Computed properties of Hf3MoN4 (Pmm2)

Hf3MoN4 was modelled from Hf3TiN4 (Pmm2; itself made from HfN by substitution) by replacing Ti by Mo.

How was it computed?
Our DFT code relaxed the cell in r2SCAN, with our DFT code's soft PAW datasets, plane waves to 500 eV, Gaussian smearing of 0.1 eV. That geometry also served for the hybrid HSE06 (our DFT code) and the hybrid HSE03+SOC (our DFT code). A copy was also relaxed with PBEsol (our DFT code).

Computing times, on virtual CPUs of a shared AMD EPYC server
Method | k-points | One run
r2SCAN (our DFT code) | 12×7×7 | 1.9 min on 1 CPU
PBEsol (our DFT code) | 12×7×7 | 66 s on 1 CPU
r2SCAN+rVV10 (VASP) | 12×7×7 | not given
OFR2 (VASP) | 12×7×7 | not given
HSE06 (our DFT code) | 10×6×6 | 1.8 min on 6 CPUs
HSE03+SOC (our DFT code) | 10×6×6 | 4.7 min on 16 CPUs
One run is the wall time to compute the 8-atom cell from scratch, at fixed geometry with those k-points, plus any analysis of its bands, orbitals and charges, which differs between methods.

HSE06 tends to make a metal's bands too wide and its moments too large, so a GGA is often nearer to measurement. HSE03+SOC tends to make a metal's bands too wide and its moments too large, so a GGA is often nearer to measurement. HSE03 is the screened hybrid HSE with about the range that was first printed for it, which is shorter than HSE06's. The density of states is a broadened average over interpolated bands, and can be 20% or more from the value at the Fermi level itself.

Where are the atoms?
The crystal is orthorhombic (Pmm2). Its primitive cell in fractional coordinates:
a, b, c = 3.06, 5.53, 5.284 Å; α, β, γ = 90°, 90°, 90°
N 0 0.755 0.0044
N 0 0.245 0.0044
N 0.5 0.7543 0.4966
N 0.5 0.2457 0.4966
Mo 0.5 0 0.1627
Hf 0 0.5 0.3333
Hf 0.5 0.5 0.8346
Hf 0 0 0.6674

What is known of its stability?
At 0 K, the machine-learned potential PET-OMAD-S finds no imaginary vibration in a supercell of 64 atoms.

What does the calculation predict?
Property | Method and value
Formation energy (eV/atom) | r2SCAN gives −1.457, PBEsol gives −1.464
Volume per atom (Å³) | r2SCAN gives 11.18, PBEsol gives 10.97
Bulk modulus (GPa) | PBEsol gives 295
Density of states at E_F (states/eV per atom) | r2SCAN gives 0.37, HSE06 gives 0.28, PBEsol gives 0.38, HSE03+SOC gives 0.30
Shear modulus (GPa) | PBEsol gives 164
Debye temperature from elasticity (K) | PBEsol gives 529
Highest phonon at Γ (cm⁻¹) | PBEsol gives 661

It has no band gap in r2SCAN, and the states at the Fermi level are mainly Hf d and Mo d. It has none in HSE06 or HSE03+SOC either.